ZrMoO6 (Pmm2)

The starting structure is that of NbO3 (P4mm), with Nb replaced by equal parts of Zr and Mo in one ordered arrangement.

How was it computed?
VASP relaxed the cell in PBEsol, with PBE PAW potentials (O, Zr_sv, Mo_sv), a 520 eV cutoff, Gaussian smearing of 0.1 eV. A copy was also relaxed with the machine-learned potential PET-OMAD-S.

Computing times, on virtual CPUs of a shared server
Method | k-points | One run
PBEsol (VASP) | 9×5×8 | 3.4 min on 1 CPU
r2SCAN (VASP) | 9×5×8 | 4.2 min on 2 CPUs
PET-OMAD-S | n/a | under 1 s on 1 CPU
One run is the wall time to compute the 8-atom cell from scratch, at fixed geometry with those k-points, plus any analysis of its bands, orbitals and charges, which differs between methods.

A machine-learned potential finds that this structure, once disturbed, distorts and gains at least 7 meV per atom. The density of states is a broadened average over interpolated bands, and can be 20% or more from the value at the Fermi level itself. The k-mesh alone can make changes of about 3% in the density of states, so its trend here is hardly resolved.

Where are the atoms?
data_ZrMoO6
_symmetry_space_group_name_H-M 'Pmm2'
_symmetry_Int_Tables_number 25
_cell_length_a 3.863
_cell_length_b 7.769
_cell_length_c 4.122
_cell_angle_alpha 90
_cell_angle_beta 90
_cell_angle_gamma 90
loop_
_atom_site_label
_atom_site_fract_x
_atom_site_fract_y
_atom_site_fract_z
O1 0 0.2688 0.0159
O2 0 0 0.4499
O3 0.5 0 0.8366
O4 0 0.5 0.5381
O5 0.5 0.5 0.0622
Zr1 0 0 0.953
Mo1 0 0.5 0.12

What is known of its stability?
At 0 K, PET-OMAD-S finds it unstable, with imaginary vibration at the zone centre (down to 170i cm⁻¹).

What does the calculation predict?
Method | Formation energy (eV/atom) | Volume per atom (Å³) | Density of states at E_F (states/eV per atom)
PBEsol | −1.935 | 15.47 | 0.96
PET-OMAD-S | n/a | 15.47 | n/a

It has no band gap in PBEsol, and the states at the Fermi level are mainly O p.